Relaxed structures: InScPI

Hydrostatic pressure was applied to InScPI. The atoms and the lattice relaxed at each pressure.

InScPI (P4mm), at 1.5 GPa, relaxed in rev-vdW-DF2 (VASP):
{"group": "P4mm", "cell": {"a": 3.656, "c": 8.429}, "sites": [["I", "1b", 0.5, 0.5, 0.7117], ["In", "1a", 0, 0, 0.4899], ["P", "1b", 0.5, 0.5, 0.1579], ["Sc", "1a", 0, 0, 0.1405]]}

InScPI (P4mm), at 3 GPa, relaxed in rev-vdW-DF2 (VASP):
{"group": "P4mm", "cell": {"a": 3.475, "c": 7.792}, "sites": [["I", "1b", 0.5, 0.5, 0.7921], ["In", "1a", 0, 0, 0.4469], ["P", "1b", 0.5, 0.5, 0.2063], ["Sc", "1a", 0, 0, 0.0547]]}

InScPI (P4mm), at 4.5 GPa, relaxed in rev-vdW-DF2 (VASP):
{"group": "P4mm", "cell": {"a": 3.456, "c": 7.654}, "sites": [["I", "1b", 0.5, 0.5, 0.7894], ["In", "1a", 0, 0, 0.4486], ["P", "1b", 0.5, 0.5, 0.2088], ["Sc", "1a", 0, 0, 0.0532]]}
